Relaxed structures: Sr2Pt4GaAl3

One point defect at a time was put into Sr2Pt4GaAl3: Pt-on-Al antisite (4-fold site); Al vacancy (5-fold site); Pt vacancy (site 2 of 3). The perfect cell has 30 atoms. Its lattice was held, and the atoms relaxed.

Sr2Pt4GaAl3 (P-4m2), relaxed in r2SCAN:
{"group": "P-4m2", "cell": {"a": 4.441, "c": 10.015}, "sites": [["Al", "1d", 0, 0, 0.5], ["Al", "2g", 0, 0.5, 0.1193], ["Ga", "1c", 0.5, 0.5, 0.5], ["Pt", "1a", 0, 0, 0], ["Pt", "1b", 0.5, 0.5, 0], ["Pt", "2g", 0, 0.5, 0.3712], ["Sr", "2g", 0, 0.5, 0.7543]]}

Sr2Pt4GaAl3 (P-4m2), relaxed in PBEsol:
{"group": "P-4m2", "cell": {"a": 4.4, "c": 10.027}, "sites": [["Al", "1d", 0, 0, 0.5], ["Al", "2g", 0, 0.5, 0.1207], ["Ga", "1c", 0.5, 0.5, 0.5], ["Pt", "1a", 0, 0, 0], ["Pt", "1b", 0.5, 0.5, 0], ["Pt", "2g", 0, 0.5, 0.3707], ["Sr", "2g", 0, 0.5, 0.7543]]}

Sr2Pt4GaAl3 (P-4m2), relaxed in r2SCAN+D3(BJ)-ATM:
{"group": "P-4m2", "cell": {"a": 4.424, "c": 9.987}, "sites": [["Al", "1d", 0, 0, 0.5], ["Al", "2g", 0, 0.5, 0.1195], ["Ga", "1c", 0.5, 0.5, 0.5], ["Pt", "1a", 0, 0, 0], ["Pt", "1b", 0.5, 0.5, 0], ["Pt", "2g", 0, 0.5, 0.3708], ["Sr", "2g", 0, 0.5, 0.7542]]}

A neutral Pt-on-Al antisite (4-fold site) in Sr2Pt4GaAl3 (P-4m2), 30-atom cell, relaxed in r2SCAN:
{"group": "C222", "cell": {"a": 6.281, "b": 18.842, "c": 10.015}, "sites": [["Al", "4h", 0, 0.3322, 0.5], ["Al", "4k", 0.25, 0.25, 0.1212], ["Al", "8l", 0.2455, 0.4156, 0.8822], ["Ga", "2c", 0, 0.5, 0.5], ["Ga", "4h", 0, 0.1645, 0.5], ["Pt", "2a", 0, 0, 0], ["Pt", "2b", 0, 0.5, 0], ["Pt", "2d", 0, 0, 0.5], ["Pt", "4g", 0, 0.1667, 0], ["Pt", "4g", 0, 0.3314, 0], ["Pt", "4k", 0.25, 0.25, 0.3729], ["Pt", "8l", 0.2348, 0.4122, 0.6324], ["Sr", "4k", 0.25, 0.25, 0.7533], ["Sr", "8l", 0.2438, 0.0811, 0.2508]]}

A neutral Pt-on-Al antisite (4-fold site) in Sr2Pt4GaAl3 (P-4m2), 30-atom cell, relaxed in PBEsol:
{"group": "C222", "cell": {"a": 6.223, "b": 18.669, "c": 10.027}, "sites": [["Al", "4h", 0, 0.3323, 0.5], ["Al", "4k", 0.25, 0.25, 0.1231], ["Al", "8l", 0.246, 0.4156, 0.881], ["Ga", "2c", 0, 0.5, 0.5], ["Ga", "4h", 0, 0.1638, 0.5], ["Pt", "2a", 0, 0, 0], ["Pt", "2b", 0, 0.5, 0], ["Pt", "2d", 0, 0, 0.5], ["Pt", "4g", 0, 0.167, 0], ["Pt", "4g", 0, 0.3314, 0], ["Pt", "4k", 0.25, 0.25, 0.3728], ["Pt", "8l", 0.2353, 0.4127, 0.6332], ["Sr", "4k", 0.25, 0.25, 0.753], ["Sr", "8l", 0.2443, 0.0811, 0.2505]]}

A neutral Pt-on-Al antisite (4-fold site) in Sr2Pt4GaAl3 (P-4m2), 30-atom cell, relaxed in r2SCAN+D3(BJ)-ATM:
{"group": "C222", "cell": {"a": 6.256, "b": 18.768, "c": 9.987}, "sites": [["Al", "4h", 0, 0.3321, 0.5], ["Al", "4k", 0.25, 0.25, 0.1214], ["Al", "8l", 0.2457, 0.4157, 0.882], ["Ga", "2c", 0, 0.5, 0.5], ["Ga", "4h", 0, 0.1645, 0.5], ["Pt", "2a", 0, 0, 0], ["Pt", "2b", 0, 0.5, 0], ["Pt", "2d", 0, 0, 0.5], ["Pt", "4g", 0, 0.1667, 0], ["Pt", "4g", 0, 0.3315, 0], ["Pt", "4k", 0.25, 0.25, 0.3725], ["Pt", "8l", 0.2347, 0.4122, 0.6327], ["Sr", "4k", 0.25, 0.25, 0.7534], ["Sr", "8l", 0.2439, 0.0811, 0.2507]]}

A neutral Al vacancy (5-fold site) in Sr2Pt4GaAl3 (P-4m2), 30-atom cell, relaxed in r2SCAN:
29
Lattice="4.4411 4.4411 0 -8.8821 4.4411 0 0 0 10.015" pbc="T T T"
Pt -0.033 0.175 0.013
Pt -2.044 2.187 0.011
Pt 2.044 2.254 0.011
Pt 0.033 4.266 0.013
Al -2.205 4.428 1.161
Al 2.221 4.441 1.234
Al -6.677 4.454 1.161
Sr -4.438 2.224 2.372
Sr -4.444 6.658 2.372
Sr 0 2.221 2.586
Pt -6.627 4.406 3.698
Pt 2.221 4.441 3.746
Pt -2.255 4.477 3.698
Ga -2.361 2.251 4.98
Al -4.441 4.441 5.048
Al -0.032 4.582 4.976
Ga -6.521 6.631 4.98
Ga -2.221 6.662 5.045
Al -4.409 8.741 4.976
Pt 0 2.221 5.872
Pt -4.479 2.247 6.408
Pt -4.404 6.635 6.408
Sr 2.221 4.441 7.545
Sr -2.11 4.321 7.617
Sr -6.773 4.561 7.617
Al 0.087 6.571 8.947
Al -4.528 6.752 8.947
Pt -4.441 4.441 9.981
Pt -2.221 6.662 9.982

A neutral Al vacancy (5-fold site) in Sr2Pt4GaAl3 (P-4m2), 30-atom cell, relaxed in PBEsol:
29
Lattice="4.4004 4.4004 0 -8.8007 4.4004 0 0 0 10.0271" pbc="T T T"
Al -6.615 4.414 1.174
Al -2.186 4.387 1.174
Al 2.2 4.4 1.227
Sr -4.411 6.607 2.376
Sr 0.011 6.594 2.376
Sr 0 2.2 2.584
Pt -6.568 4.367 3.696
Pt -2.233 4.433 3.696
Pt 2.2 4.4 3.739
Ga -2.321 2.229 4.995
Al -0.031 4.519 4.99
Ga -6.48 6.572 4.995
Al -4.369 8.682 4.99
Al -4.4 4.4 5.055
Ga -2.2 6.601 5.052
Pt 0 2.2 5.97
Pt -4.434 2.223 6.419
Pt -4.367 6.578 6.419
Sr -2.106 4.299 7.627
Sr 2.2 4.4 7.554
Sr -6.695 4.502 7.627
Al 0.093 6.505 8.952
Al -4.493 6.696 8.952
Pt -0.027 0.199 10.012
Pt -2 2.173 10.011
Pt 2 2.228 10.011
Pt 0.027 4.201 10.012
Pt -4.4 4.4 9.995
Pt -2.2 6.601 9.996

A neutral Al vacancy (5-fold site) in Sr2Pt4GaAl3 (P-4m2), 30-atom cell, relaxed in r2SCAN+D3(BJ)-ATM:
29
Lattice="4.4236 4.4236 0 -8.8472 4.4236 0 0 0 9.9868" pbc="T T T"
Pt -0.032 0.177 0.007
Pt -2.032 2.179 0.006
Pt 2.032 2.244 0.006
Pt 0.032 4.246 0.007
Al -6.649 4.435 1.161
Al -2.198 4.412 1.161
Al 2.212 4.424 1.231
Sr -4.421 2.215 2.368
Sr -4.426 6.632 2.368
Sr 0 2.212 2.58
Pt -6.604 4.392 3.684
Pt 2.212 4.424 3.732
Pt -2.244 4.455 3.684
Ga -2.35 2.24 4.969
Al -4.424 4.424 5.031
Al -0.03 4.561 4.965
Ga -6.498 6.607 4.969
Ga -2.212 6.635 5.027
Al -4.393 8.71 4.965
Pt 0 2.212 5.884
Pt -4.464 2.24 6.393
Pt -4.383 6.607 6.393
Sr 2.212 4.424 7.522
Sr -2.103 4.306 7.592
Sr -6.744 4.541 7.592
Al 0.087 6.546 8.918
Al -4.511 6.725 8.918
Pt -4.424 4.424 9.952
Pt -2.212 6.635 9.952

A neutral Pt vacancy (site 2 of 3) in Sr2Pt4GaAl3 (P-4m2), 30-atom cell, relaxed in r2SCAN:
{"group": "C222", "cell": {"a": 6.281, "b": 18.842, "c": 10.015}, "sites": [["Al", "2d", 0, 0, 0.5], ["Al", "4h", 0, 0.3371, 0.5], ["Al", "4k", 0.25, 0.25, 0.1267], ["Al", "8l", 0.2402, 0.4168, 0.8919], ["Ga", "2c", 0, 0.5, 0.5], ["Ga", "4h", 0, 0.1619, 0.5], ["Pt", "2a", 0, 0, 0], ["Pt", "4g", 0, 0.1678, 0], ["Pt", "4g", 0, 0.3286, 0], ["Pt", "4k", 0.25, 0.25, 0.3785], ["Pt", "8l", 0.246, 0.4188, 0.6362], ["Sr", "4k", 0.25, 0.25, 0.7498], ["Sr", "8l", 0.2449, 0.0827, 0.2423]]}

A neutral Pt vacancy (site 2 of 3) in Sr2Pt4GaAl3 (P-4m2), 30-atom cell, relaxed in PBEsol:
{"group": "C222", "cell": {"a": 6.223, "b": 18.669, "c": 10.027}, "sites": [["Al", "2d", 0, 0, 0.5], ["Al", "4h", 0, 0.3373, 0.5], ["Al", "4k", 0.25, 0.25, 0.1285], ["Al", "8l", 0.2337, 0.4181, 0.8929], ["Ga", "2c", 0, 0.5, 0.5], ["Ga", "4h", 0, 0.1616, 0.5], ["Pt", "2a", 0, 0, 0], ["Pt", "4g", 0, 0.1666, 0], ["Pt", "4g", 0, 0.3272, 0], ["Pt", "4k", 0.25, 0.25, 0.3786], ["Pt", "8l", 0.2453, 0.4191, 0.6377], ["Sr", "4k", 0.25, 0.25, 0.7505], ["Sr", "8l", 0.2416, 0.083, 0.2424]]}

A neutral Pt vacancy (site 2 of 3) in Sr2Pt4GaAl3 (P-4m2), 30-atom cell, relaxed in r2SCAN+D3(BJ)-ATM:
{"group": "C222", "cell": {"a": 6.256, "b": 18.768, "c": 9.987}, "sites": [["Al", "2d", 0, 0, 0.5], ["Al", "4h", 0, 0.3371, 0.5], ["Al", "4k", 0.25, 0.25, 0.1269], ["Al", "8l", 0.2382, 0.4173, 0.8924], ["Ga", "2c", 0, 0.5, 0.5], ["Ga", "4h", 0, 0.1619, 0.5], ["Pt", "2a", 0, 0, 0], ["Pt", "4g", 0, 0.1674, 0], ["Pt", "4g", 0, 0.3285, 0], ["Pt", "4k", 0.25, 0.25, 0.3782], ["Pt", "8l", 0.2457, 0.4189, 0.6368], ["Sr", "4k", 0.25, 0.25, 0.7501], ["Sr", "8l", 0.2442, 0.0828, 0.2424]]}
